Relaxed structures: In2PAs

One point defect at a time was put into In2PAs: As-on-P antisite (site 1 of 2); As-on-In antisite (site 2 of 4). The perfect cell has 32 atoms. Its lattice was held, and the atoms relaxed.

In2PAs (started in Cm), relaxed in r2SCAN+D3(BJ):
32
Lattice="-5.7307 -2.1154 -7.203 -7.0086 6.3461 0.0036 8.2866 2.1154 -7.2101" pbc="T T T"
In 2.515 0 -14.37
In -1.226 4.231 -12.559
P 1.293 0 -12.135
In 1.957 2.115 -10.852
In -5.052 4.231 -10.848
P -2.546 0 -10.373
P 4.463 2.115 -10.377
P -2.546 4.23 -10.373
In -1.949 2.115 -9.059
In -8.958 4.23 -9.055
In -1.949 6.346 -9.059
As 0.63 2.115 -8.581
As -6.378 4.231 -8.578
As 0.63 6.346 -8.581
In 1.237 0 -7.163
In -5.772 2.115 -7.159
In 1.237 4.23 -7.163
As -3.179 2.116 -6.74
As -10.188 4.231 -6.736
As 3.83 4.231 -6.744
As -3.179 6.346 -6.74
In -2.504 0 -5.352
In 4.505 2.116 -5.356
In -2.504 4.231 -5.352
P 0.015 0 -4.928
P -6.994 2.116 -4.924
P 0.015 4.231 -4.928
In 0.679 2.115 -3.645
In -6.33 4.231 -3.642
P -3.824 4.23 -3.167
In -3.227 2.115 -1.852
As -0.648 2.115 -1.375

A neutral As-on-P antisite (site 1 of 2) in In2PAs (Cm), 32-atom cell, relaxed in HSE06:
32
Lattice="-5.756 -2.123 -7.2383 -7.0374 6.3691 0.0018 8.3187 2.123 -7.2418" pbc="T T T"
In 2.515 0.004 -14.435
In -1.244 4.261 -12.615
P 1.283 -0.009 -12.198
In 1.903 2.124 -10.913
In -5.078 4.246 -10.898
P -2.561 0 -10.428
As 4.48 2.123 -10.423
P -2.564 4.236 -10.424
In -1.968 2.119 -9.108
In -8.998 4.251 -9.111
In -1.942 6.318 -9.07
As 0.616 2.122 -8.613
As -6.41 4.244 -8.62
As 0.646 6.363 -8.614
In 1.249 -0.004 -7.204
In -5.792 2.127 -7.188
In 1.248 4.241 -7.192
As -3.191 2.134 -6.78
As -10.235 4.245 -6.789
As 3.845 4.251 -6.755
As -3.193 6.355 -6.76
In -2.482 0 -5.429
In 4.518 2.115 -5.382
In -2.509 4.239 -5.366
P 0.032 -0.001 -4.961
P -7.038 2.134 -4.957
P 0.018 4.246 -4.951
In 0.681 2.123 -3.665
In -6.357 4.245 -3.661
P -3.842 4.256 -3.184
In -3.228 2.173 -1.827
As -0.639 2.132 -1.376

A neutral As-on-P antisite (site 1 of 2) in In2PAs (Cm), 32-atom cell, relaxed in PBEsol:
32
Lattice="-5.7324 -2.1157 -7.2077 -7.0101 6.3473 0.003 8.2876 2.1157 -7.2137" pbc="T T T"
In 2.505 0.005 -14.375
In -1.237 4.248 -12.563
P 1.28 -0.01 -12.145
In 1.898 2.117 -10.87
In -5.055 4.231 -10.853
P -2.549 0 -10.385
As 4.466 2.115 -10.381
P -2.551 4.221 -10.382
In -1.96 2.111 -9.072
In -8.963 4.236 -9.074
In -1.932 6.294 -9.033
As 0.615 2.115 -8.579
As -6.385 4.228 -8.585
As 0.647 6.341 -8.58
In 1.244 -0.005 -7.175
In -5.771 2.12 -7.155
In 1.243 4.227 -7.161
As -3.178 2.128 -6.753
As -10.196 4.231 -6.761
As 3.831 4.236 -6.726
As -3.18 6.333 -6.732
In -2.47 0.001 -5.408
In 4.502 2.107 -5.36
In -2.496 4.225 -5.343
P 0.033 0 -4.939
P -7.011 2.127 -4.933
P 0.019 4.232 -4.929
In 0.681 2.116 -3.652
In -6.33 4.231 -3.647
P -3.827 4.241 -3.171
In -3.216 2.167 -1.819
As -0.635 2.126 -1.372

A neutral As-on-P antisite (site 1 of 2) in In2PAs (Cm), 32-atom cell, relaxed in r2SCAN:
32
Lattice="-5.7592 -2.1242 -7.2417 -7.0412 6.3726 0.0017 8.3232 2.1242 -7.2452" pbc="T T T"
In 2.517 0.004 -14.443
In -1.245 4.263 -12.623
P 1.284 -0.009 -12.203
In 1.904 2.126 -10.917
In -5.081 4.248 -10.902
P -2.563 0 -10.432
As 4.482 2.124 -10.427
P -2.565 4.238 -10.429
In -1.969 2.12 -9.111
In -9.003 4.252 -9.114
In -1.942 6.322 -9.073
As 0.616 2.123 -8.617
As -6.414 4.246 -8.624
As 0.647 6.366 -8.618
In 1.25 -0.004 -7.209
In -5.795 2.129 -7.192
In 1.249 4.244 -7.196
As -3.193 2.135 -6.784
As -10.241 4.247 -6.792
As 3.847 4.253 -6.758
As -3.195 6.359 -6.764
In -2.485 0.001 -5.432
In 4.519 2.116 -5.386
In -2.511 4.242 -5.37
P 0.031 -0.001 -4.963
P -7.042 2.135 -4.959
P 0.018 4.248 -4.953
In 0.681 2.124 -3.666
In -6.361 4.248 -3.662
P -3.844 4.258 -3.185
In -3.229 2.173 -1.827
As -0.639 2.134 -1.377

A neutral As-on-P antisite (site 1 of 2) in In2PAs (Cm), 32-atom cell, relaxed in r2SCAN+D3(BJ):
32
Lattice="-5.7307 -2.1154 -7.203 -7.0086 6.3461 0.0036 8.2866 2.1154 -7.2101" pbc="T T T"
In 2.508 0.005 -14.37
In -1.236 4.246 -12.558
P 1.282 -0.009 -12.14
In 1.899 2.117 -10.862
In -5.055 4.23 -10.845
P -2.548 0 -10.378
As 4.465 2.115 -10.375
P -2.55 4.221 -10.375
In -1.958 2.111 -9.064
In -8.959 4.235 -9.065
In -1.931 6.296 -9.026
As 0.616 2.115 -8.573
As -6.382 4.228 -8.578
As 0.647 6.34 -8.574
In 1.246 -0.005 -7.173
In -5.767 2.12 -7.153
In 1.245 4.226 -7.16
As -10.193 4.23 -6.755
As -3.176 2.127 -6.748
As 3.831 4.235 -6.723
As -3.179 6.332 -6.728
In -2.472 0.001 -5.404
In 4.5 2.107 -5.359
In -2.497 4.224 -5.342
P 0.033 -0.001 -4.937
P -7.009 2.126 -4.931
P 0.02 4.231 -4.927
In 0.679 2.115 -3.648
In -6.331 4.23 -3.642
P -3.826 4.24 -3.168
In -3.214 2.164 -1.817
As -0.636 2.125 -1.37

A neutral As-on-In antisite (site 2 of 4) in In2PAs (Cm), 32-atom cell, relaxed in HSE06:
32
Lattice="-5.756 -2.123 -7.2383 -7.0374 6.3691 0.0018 8.3187 2.123 -7.2418" pbc="T T T"
In 2.527 0 -14.432
In -1.23 4.244 -12.622
P 1.292 -0.005 -12.193
In 1.94 2.123 -10.912
In -5.052 4.25 -10.896
P -2.541 -0.022 -10.414
P 4.457 2.137 -10.422
P -2.538 4.271 -10.423
As -1.973 2.122 -9.12
In -8.989 4.227 -9.1
In -1.964 6.39 -9.105
As 0.569 2.121 -8.623
As -6.398 4.241 -8.622
As 0.626 6.376 -8.624
In 1.217 -0.008 -7.188
In -5.772 2.12 -7.201
In 1.22 4.255 -7.194
As -3.154 2.121 -6.782
As -10.227 4.244 -6.773
As 3.831 4.241 -6.777
As -3.209 6.374 -6.78
In -2.516 -0.011 -5.365
In 4.519 2.12 -5.379
In -2.506 4.259 -5.376
P -7.016 2.126 -4.961
P 0.011 0.001 -4.939
P 0.023 4.248 -4.94
In 0.697 2.123 -3.65
In -6.352 4.242 -3.659
P -3.839 4.237 -3.187
In -3.243 2.125 -1.861
As -0.649 2.122 -1.378

A neutral As-on-In antisite (site 2 of 4) in In2PAs (Cm), 32-atom cell, relaxed in PBEsol:
32
Lattice="-5.7324 -2.1157 -7.2077 -7.0101 6.3473 0.003 8.2876 2.1157 -7.2137" pbc="T T T"
In 2.516 -0.001 -14.371
In -1.22 4.221 -12.567
P 1.293 -0.009 -12.139
In 1.944 2.114 -10.869
In -5.034 4.228 -10.852
P -2.53 -0.003 -10.366
P 4.448 2.125 -10.382
P -2.528 4.237 -10.376
As -1.964 2.116 -9.083
In -8.955 4.221 -9.059
In -1.956 6.36 -9.066
As 0.575 2.113 -8.596
As -6.372 4.228 -8.586
As 0.627 6.354 -8.592
In 1.213 -0.003 -7.159
In -5.758 2.113 -7.168
In 1.216 4.237 -7.168
As -3.15 2.112 -6.759
As 3.817 4.226 -6.754
As -10.189 4.226 -6.737
As -3.196 6.357 -6.75
In 4.507 2.118 -5.354
In -2.498 4.243 -5.358
In -2.502 -0.009 -5.344
P 0.015 0.005 -4.917
P -6.987 2.119 -4.934
P 0.02 4.231 -4.924
In 0.694 2.121 -3.635
In -6.324 4.231 -3.646
P -3.822 4.229 -3.175
In -3.231 2.119 -1.858
As -0.648 2.113 -1.372

A neutral As-on-In antisite (site 2 of 4) in In2PAs (Cm), 32-atom cell, relaxed in r2SCAN:
32
Lattice="-5.7592 -2.1242 -7.2417 -7.0412 6.3726 0.0017 8.3232 2.1242 -7.2452" pbc="T T T"
In 2.528 0 -14.44
In -1.23 4.243 -12.628
P 1.294 -0.006 -12.199
In 1.945 2.124 -10.916
In -5.06 4.25 -10.901
P -2.545 -0.017 -10.421
P 4.463 2.136 -10.426
P -2.543 4.268 -10.429
As -1.973 2.124 -9.123
In -8.994 4.234 -9.101
In -1.964 6.389 -9.106
As 0.579 2.122 -8.628
As -6.402 4.244 -8.626
As 0.628 6.379 -8.628
In 1.221 -0.007 -7.193
In -5.779 2.122 -7.205
In 1.223 4.256 -7.2
As -3.164 2.121 -6.783
As -10.234 4.246 -6.774
As 3.834 4.244 -6.781
As -3.209 6.378 -6.782
In -2.517 -0.01 -5.369
In 4.523 2.124 -5.382
In -2.51 4.26 -5.38
P -7.02 2.127 -4.961
P 0.012 0.002 -4.942
P 0.021 4.249 -4.945
In 0.694 2.126 -3.652
In -6.356 4.246 -3.661
P -3.841 4.242 -3.187
In -3.244 2.127 -1.862
As -0.65 2.123 -1.378

A neutral As-on-In antisite (site 2 of 4) in In2PAs (Cm), 32-atom cell, relaxed in r2SCAN+D3(BJ):
32
Lattice="-5.7307 -2.1154 -7.203 -7.0086 6.3461 0.0036 8.2866 2.1154 -7.2101" pbc="T T T"
In 2.521 0 -14.366
In -1.221 4.226 -12.564
P 1.291 -0.006 -12.135
In 1.936 2.115 -10.86
In -5.031 4.233 -10.843
P -2.529 -0.02 -10.365
P 4.443 2.128 -10.373
P -2.526 4.254 -10.374
As -1.964 2.115 -9.077
In -8.95 4.214 -9.053
In -1.954 6.365 -9.06
As 0.574 2.113 -8.585
As -6.369 4.226 -8.58
As 0.627 6.353 -8.584
In 1.215 -0.007 -7.156
In -5.748 2.113 -7.166
In 1.217 4.238 -7.164
As -3.144 2.113 -6.748
As -10.184 4.228 -6.737
As 3.817 4.226 -6.747
As -3.194 6.352 -6.747
In 4.503 2.114 -5.355
In -2.495 4.243 -5.352
In -2.504 -0.01 -5.34
P 0.013 0.002 -4.915
P -6.986 2.118 -4.935
P 0.023 4.232 -4.918
In 0.694 2.117 -3.633
In -6.326 4.228 -3.64
P -3.823 4.223 -3.171
In -3.229 2.118 -1.851
As -0.646 2.114 -1.371
